B4BiAsSb2 (Amm2)

B4BiAsSb2 was built from B4PAsSb2 (Amm2; itself made from BAs by substitution) by replacing P by Bi.

Method
The geometry is from r2SCAN (VASP, 520 eV cutoff) under symmetry constraints. Single-point runs followed with the hybrid HSE06 (VASP). Values from PBEsol (VASP) follow a separate relaxation.

Computing times, on virtual CPUs of a shared Intel Xeon server
Method | k-points | One run
r2SCAN (VASP) | 11×7×7 | not given
r2SCAN (GPAW) | 11×7×7 | 6.8 min on 8 CPUs
PBEsol (VASP) | 11×7×7 | not given
GLLB-SC (GPAW) | 11×7×7 | 96 s on 8 CPUs
HSE06 (VASP) | 10×6×6 | not given
r2SCAN0 (VASP) | 6×4×4 | not given
RPA@r2SCAN (VASP) | n/a | not given
One run is the wall time to compute the 8-atom cell from scratch, at fixed geometry with those k-points, plus any analysis of its bands, orbitals and charges, which differs between methods. HSE06 (VASP) takes its exact exchange from every second k-point along each axis. The RPA's time for a cell covers about twenty starts of its program, on the primitive cell and several k-meshes, which count as one run.

Spin-orbit coupling is left out of the properties listed below, though the crystal holds Bi and Sb.

Structure
{"space_group": "Amm2 (No. 38)", "abc_angstrom": [3.679, 7.368, 10.403], "angles": [90, 90, 90], "sites": [["B", "2b", 0.5, 0, 0.6156], ["B", "4d", 0, 0.2323, 0.3778], ["B", "2b", 0.5, 0, 0.13], ["Bi", "2a", 0, 0, 0.9998], ["As", "2a", 0, 0, 0.4982], ["Sb", "4e", 0.5, 0.2469, 0.2504]]}

Properties
Property | r2SCAN | HSE06 | PBEsol
Band gap (eV) | 0.58 | 1.04 | 0.43
Formation energy (eV/atom) | 0.400 | n/a | 0.443
Volume per atom (Å³) | 17.63 | n/a | 17.39
Harmonic-mean electron mass (m_e) | 0.267 | n/a | 0.308

In r2SCAN the gap is direct. r2SCAN0 typically makes a semiconductor's gap 0.7 eV too wide. The hybrid r2SCAN0 in the program VASP disagrees on the band gap, giving 1.72 eV. VdW-DF2 in the program VASP disagrees on the volume per atom, giving 19.13 Å³.

Stability
At 0 K, the machine-learned potential MACE-MPA-0 finds no imaginary vibration in a supercell of 64 atoms. In r2SCAN it is unstable against its elements. The RPA's numerical error is about 5 meV per atom in a crystal with a clear gap and 15 in one without, or at times three times that, so it doesn't resolve smaller differences. In RPA@r2SCAN (VASP), at the r2SCAN geometry, this crystal's formation energy from the elements is 0.323 eV/atom.